Computed properties of ZrScRh10 (C2/m)

ZrScRh10 was modelled from ZrRh5 (Cmmm) by replacing 50% of the Zr by Sc in an ordered pattern.

The geometry is from r2SCAN (our DFT code, 500 eV cutoff) under symmetry constraints. Values from the hybrid HSE06 (our DFT code), PBEsol (our DFT code) and the machine-learned potential MACE-MPA-0 follow a separate relaxation.

Computing times, on virtual CPUs of a shared AMD EPYC server
Method | k-points | One run
r2SCAN (our DFT code) | 6×6×5 | 2 min on 1 CPU
PBEsol (our DFT code) | 6×6×5 | 66 s on 1 CPU
LAK (VASP) | 6×6×5 | not given
TM (VASP) | 6×6×5 | not given
HSE06 (our DFT code) | 6×6×5 | 3.9 min on 8 CPUs
HSEsol (our DFT code) | 6×6×5 | 3.5 min on 8 CPUs
MACE-MPA-0 | n/a | under 1 s on 1 CPU
PBEsol+DMFT (w2dynamics) | 6×6×6 | not given
One run is the wall time to compute the 12-atom cell from scratch, at fixed geometry with those k-points, plus any analysis of its bands, orbitals and charges, which differs between methods. DMFT's k-points and times are for primitive cells, which can have fewer atoms, and one run covers its bands and all the iterations of its loop.

HSE06 tends to make a metal's bands too wide and its moments too large, so a GGA is often nearer to measurement. The density of states is a broadened average over interpolated bands, and can be 20% or more from the value at the Fermi level itself.

The crystal is monoclinic (C2/m). Its primitive cell in extended XYZ format, in Å:
12
Lattice="3.8608 0.0002 3.8554 -3.8608 -0.0002 3.8554 1.93 -5.8937 0" pbc="T T T"
Sc 0 0 0
Zr 0 0 3.855
Rh 1.93 0 1.928
Rh -1.93 0 1.928
Rh -1.934 -1.988 3.855
Rh 1.934 -2.012 3.855
Rh -0.004 -3.882 3.855
Rh 3.864 -3.906 3.855
Rh 1.929 -3.863 1.926
Rh 1.929 -3.863 5.785
Rh 0.001 -2.03 5.785
Rh 0.001 -2.03 1.926

Formation energy (eV/atom): r2SCAN gives −0.430, HSE06 gives −0.514, PBEsol gives −0.393, MACE-MPA-0 gives −0.399
Volume per atom (Å³): r2SCAN gives 14.62, HSE06 gives 14.43, PBEsol gives 14.36, MACE-MPA-0 gives 14.96
Bulk modulus (GPa): PBEsol gives 242, MACE-MPA-0 gives 214
Density of states within 0.4 eV of E_F (states/eV per atom): r2SCAN gives 1.07, HSE06 gives 0.76, PBEsol gives 1.12
Shear modulus (GPa): PBEsol gives 125, MACE-MPA-0 gives 106
Debye temperature from elasticity (K): PBEsol gives 456, MACE-MPA-0 gives 423

It has no band gap in r2SCAN, and the states at the Fermi level are mainly Rh d. It has none in HSE06 or HSEsol either. Dynamical mean-field theory (PBEsol+DMFT in w2dynamics; U = 4.5 eV and J = 0.67 eV on Rh d) describes the paramagnet at 600 K. Such results depend on U and J. The paramagnet is a Fermi liquid. It has a mass enhancement of 1.2 and no large unscreened d moment.

At 0 K, r2SCAN finds no imaginary vibration at the zone centre.